Relaxed structures: InAl5P6

One point defect at a time was put into InAl5P6: Al vacancy (site 3 of 3); In-on-P antisite (next to 4 Al); Cu interstitial. The perfect cell has 24 atoms. Its lattice was held, and the atoms relaxed.

A neutral Al vacancy (site 3 of 3) in InAl5P6 (C222), 24-atom cell, spin-polarized, relaxed in r2SCAN (VASP):
23
Lattice="5.5399 0 5.5405 -5.5399 0 5.5405 2.77 -8.3073 0" pbc="T T T"
P 1.323 -6.848 1.443
P 1.489 -1.462 1.511
Al 2.767 -5.48 2.738
Al 0.012 -2.795 2.761
P -1.315 -6.847 4.077
P 4.192 -6.784 4.101
P -1.455 -1.46 4.077
P 4.118 -1.523 4.101
P 1.37 -4.166 4.169
Al 5.568 -5.505 5.528
Al 2.742 -2.802 5.528
In 2.734 -8.298 5.561
Al 0.012 -5.548 5.556
Al -2.782 -2.759 5.556
In -5.504 -0.01 5.561
P -1.385 -4.154 6.874
P 4.155 -4.154 6.891
P 1.447 -1.459 6.984
P 1.281 -6.845 7.052
Al 2.758 -5.512 8.301
Al 0.003 -2.827 8.279
Al 2.77 0 8.303
P 1.4 -4.141 9.71

A neutral Al vacancy (site 3 of 3) in InAl5P6 (C222), 24-atom cell, spin-polarized, relaxed in PBEsol (VASP) (doubtful):
23
Lattice="5.5356 0 5.5352 -5.5356 0 5.5352 2.7678 -8.2984 0" pbc="T T T"
P 1.329 -6.847 1.441
P 1.522 -1.425 1.562
Al 2.803 -5.519 2.769
Al 0.024 -2.806 2.777
P 4.331 -6.88 3.97
P 3.973 -1.418 3.97
P -1.337 -6.858 4.097
P -1.431 -1.441 4.097
P 1.387 -4.191 4.184
In 2.792 -8.224 5.527
Al 5.537 -5.53 5.498
Al 2.766 -2.768 5.498
In 5.511 -0.075 5.527
Al 0.001 -5.556 5.573
Al -2.769 -2.742 5.573
P -1.384 -4.149 6.891
P 4.152 -4.149 6.88
P 1.438 -1.451 6.976
P 1.246 -6.873 7.097
Al 2.744 -5.492 8.312
Al -0.035 -2.78 8.304
Al 2.768 0 8.297
P 1.381 -4.108 9.72

A neutral In-on-P antisite (next to 4 Al) in InAl5P6 (C222), 24-atom cell, spin-polarized, relaxed in r2SCAN (VASP):
24
Lattice="5.5399 0 5.5405 -5.5399 0 5.5405 2.77 -8.3073 0" pbc="T T T"
In 2.734 -8.219 0.042
P 1.267 -6.793 1.471
P 1.409 -1.411 1.451
Al -0.008 -2.811 2.746
Al 2.77 0 2.773
Al 2.671 -5.609 2.918
P -1.335 -6.899 4.017
P -1.435 -1.409 4.017
P 4.222 -6.894 4.139
P 4.088 -1.414 4.139
P 1.367 -4.125 4.188
Al 0.106 -5.684 5.41
Al -2.876 -2.623 5.41
Al 5.522 -5.501 5.541
Al 2.788 -2.806 5.541
In 0.036 -0.088 5.583
In -1.385 -4.154 6.888
P 4.155 -4.154 6.898
P 1.361 -6.896 6.991
P 1.503 -1.514 7.012
Al 2.77 0 8.242
Al 2.778 -5.496 8.287
Al 0.099 -2.698 8.459
P 1.402 -4.182 9.728

A neutral In-on-P antisite (next to 4 Al) in InAl5P6 (C222), 24-atom cell, spin-polarized, relaxed in PBEsol (VASP):
24
Lattice="5.5356 0 5.5352 -5.5356 0 5.5352 2.7678 -8.2984 0" pbc="T T T"
In 2.725 -8.198 0.047
P 1.397 -1.401 1.444
P 1.276 -6.764 1.476
Al -0.009 -2.808 2.74
Al 2.686 -5.593 2.935
P -1.341 -6.902 4.005
P -1.427 -1.396 4.005
P 4.225 -6.894 4.146
P 4.079 -1.404 4.146
P 1.359 -4.118 4.187
Al 0.104 -5.696 5.402
Al -2.872 -2.602 5.402
Al 5.522 -5.492 5.537
Al 2.782 -2.806 5.537
In 0.043 -0.1 5.582
In -1.384 -4.149 6.854
P 4.152 -4.149 6.889
P 1.371 -6.897 6.979
P 1.492 -1.534 7.011
Al 2.768 0 8.217
Al 2.776 -5.49 8.275
Al -2.768 0 8.3
Al 0.082 -2.705 8.47
P 1.409 -4.18 9.722

A neutral Cu interstitial in InAl5P6 (C222), 24-atom cell, relaxed in r2SCAN (VASP):
25
Lattice="5.5399 0 5.5405 -5.5399 0 5.5405 2.77 -8.3073 0" pbc="T T T"
P 1.34 -6.932 1.445
P 1.464 -1.523 1.458
Al 2.755 -5.567 2.751
Al 0.022 -2.894 2.752
P -1.437 -1.545 4.041
P -1.298 -6.931 4.064
P 4.239 -6.915 4.075
P 4.102 -1.538 4.074
P 1.405 -4.222 4.163
Al 0.017 -5.595 5.489
Al 2.793 -2.872 5.527
Al -2.75 -2.797 5.529
In 0.023 -0.13 5.526
Al 5.567 -5.595 5.562
P -1.392 -4.215 6.861
P 4.182 -4.222 6.885
P 1.348 -6.917 6.981
P 1.494 -1.555 6.998
Al 2.829 -5.56 8.299
Cu 0.025 -5.447 8.296
Al 0.021 -2.848 8.3
Al -2.749 -0.082 8.299
Al 2.792 -0.075 8.294
P 1.433 -4.215 9.737
In 0.019 -0.077 11.065

A neutral Cu interstitial in InAl5P6 (C222), 24-atom cell, relaxed in PBEsol (VASP):
25
Lattice="5.5356 0 5.5352 -5.5356 0 5.5352 2.7678 -8.2984 0" pbc="T T T"
P 1.346 -6.924 1.44
P 1.458 -1.516 1.458
Al 0.023 -2.894 2.747
Al 2.757 -5.559 2.75
P -1.437 -1.543 4.033
P -1.303 -6.922 4.064
P 4.225 -6.915 4.081
P 4.101 -1.529 4.071
P 1.405 -4.215 4.16
Al 0.019 -5.589 5.487
Al 2.793 -2.865 5.52
Al -2.75 -2.788 5.526
In 0.021 -0.148 5.522
Al 5.562 -5.592 5.554
P -1.387 -4.208 6.856
P 4.178 -4.215 6.875
P 1.357 -6.915 6.965
P 1.495 -1.552 6.993
Cu 0.024 -5.463 8.29
Al 2.824 -5.55 8.289
Al 0.02 -2.845 8.293
Al -2.746 -0.075 8.291
Al 2.789 -0.065 8.286
P 1.429 -4.209 9.725
In 0.02 -0.077 11.054
